Relaxed structures: PbCdS2

In PbCdS2, every S atom was replaced by Se or Te. Each began in the structure of PbCdS2, and the atoms and the lattice relaxed within its symmetry.

PbCdS2 (Cm), unstable to distortion according to a learned potential, relaxed in PBEsol:
{"group": "Cm", "cell": {"a": 12.865, "b": 4.209, "c": 16.926, "beta": 101.84}, "sites": [["Cd", "2a", 0.0022, 0, 0.4904], ["Cd", "2a", 0.2424, 0.5, 0.1328], ["Cd", "2a", 0.2493, 0.5, 0.6207], ["Cd", "2a", 0.4902, 0, 0.2627], ["Pb", "2a", 0.231, 0, 0.3739], ["Pb", "2a", 0.2385, 0, 0.8729], ["Pb", "2a", 0.4785, 0.5, 0.017], ["Pb", "2a", 0.4869, 0, 0.7329], ["S", "2a", 0.1909, 0.5, 0.2693], ["S", "2a", 0.1917, 0, 0.0486], ["S", "2a", 0.1981, 0, 0.5443], ["S", "2a", 0.2074, 0.5, 0.7618], ["S", "2a", 0.4399, 0.5, 0.185], ["S", "2a", 0.4489, 0, 0.4054], ["S", "2a", 0.4504, 0.5, 0.628], ["S", "2a", 0.4538, 0, 0.9043]]}

PbCdSe2 (Cm), unstable to distortion according to a learned potential, relaxed in PBEsol:
{"group": "Cm", "cell": {"a": 13.165, "b": 4.379, "c": 17.707, "beta": 101.47}, "sites": [["Cd", "2a", 0.0023, 0, 0.4905], ["Cd", "2a", 0.243, 0.5, 0.1313], ["Cd", "2a", 0.2494, 0.5, 0.6223], ["Cd", "2a", 0.4896, 0, 0.2636], ["Pb", "2a", 0.2253, 0, 0.373], ["Pb", "2a", 0.2364, 0, 0.8734], ["Pb", "2a", 0.4753, 0.5, 0.0157], ["Pb", "2a", 0.4832, 0, 0.7341], ["Se", "2a", 0.1927, 0, 0.0465], ["Se", "2a", 0.194, 0.5, 0.2694], ["Se", "2a", 0.2022, 0, 0.5434], ["Se", "2a", 0.2063, 0.5, 0.7632], ["Se", "2a", 0.4439, 0.5, 0.1833], ["Se", "2a", 0.4462, 0, 0.4056], ["Se", "2a", 0.454, 0.5, 0.6302], ["Se", "2a", 0.4563, 0, 0.9044]]}

PbCdTe2 (Cm), unstable to distortion according to a learned potential, relaxed in PBEsol:
{"group": "Cm", "cell": {"a": 14.011, "b": 4.648, "c": 18.869, "beta": 101.53}, "sites": [["Cd", "2a", 0.004, 0, 0.4898], ["Cd", "2a", 0.242, 0.5, 0.1297], ["Cd", "2a", 0.2534, 0.5, 0.6237], ["Cd", "2a", 0.4903, 0, 0.2646], ["Pb", "2a", 0.2234, 0, 0.3732], ["Pb", "2a", 0.2359, 0, 0.874], ["Pb", "2a", 0.471, 0.5, 0.0152], ["Pb", "2a", 0.4849, 0, 0.7355], ["Te", "2a", 0.1894, 0, 0.045], ["Te", "2a", 0.194, 0.5, 0.2689], ["Te", "2a", 0.2042, 0, 0.5432], ["Te", "2a", 0.207, 0.5, 0.7637], ["Te", "2a", 0.443, 0.5, 0.1825], ["Te", "2a", 0.4443, 0, 0.4055], ["Te", "2a", 0.4561, 0, 0.9045], ["Te", "2a", 0.4572, 0.5, 0.6309]]}

PbCdSe2 (Cm), held on the lattice of PbCdS2, relaxed in PBEsol:
{"group": "Cm", "cell": {"a": 12.864, "b": 4.209, "c": 16.927, "beta": 101.84}, "sites": [["Cd", "2a", 0.008, 0, 0.4867], ["Cd", "2a", 0.2367, 0.5, 0.1247], ["Cd", "2a", 0.2609, 0.5, 0.6295], ["Cd", "2a", 0.4906, 0, 0.2643], ["Pb", "2a", 0.2114, 0, 0.3736], ["Pb", "2a", 0.2495, 0, 0.8825], ["Pb", "2a", 0.4524, 0.5, 0.0111], ["Pb", "2a", 0.4817, 0, 0.7364], ["Se", "2a", 0.1716, 0, 0.0423], ["Se", "2a", 0.1968, 0.5, 0.2672], ["Se", "2a", 0.2091, 0.5, 0.7685], ["Se", "2a", 0.2107, 0, 0.5459], ["Se", "2a", 0.4363, 0, 0.4034], ["Se", "2a", 0.4408, 0.5, 0.1791], ["Se", "2a", 0.4658, 0.5, 0.6294], ["Se", "2a", 0.4777, 0, 0.9054]]}
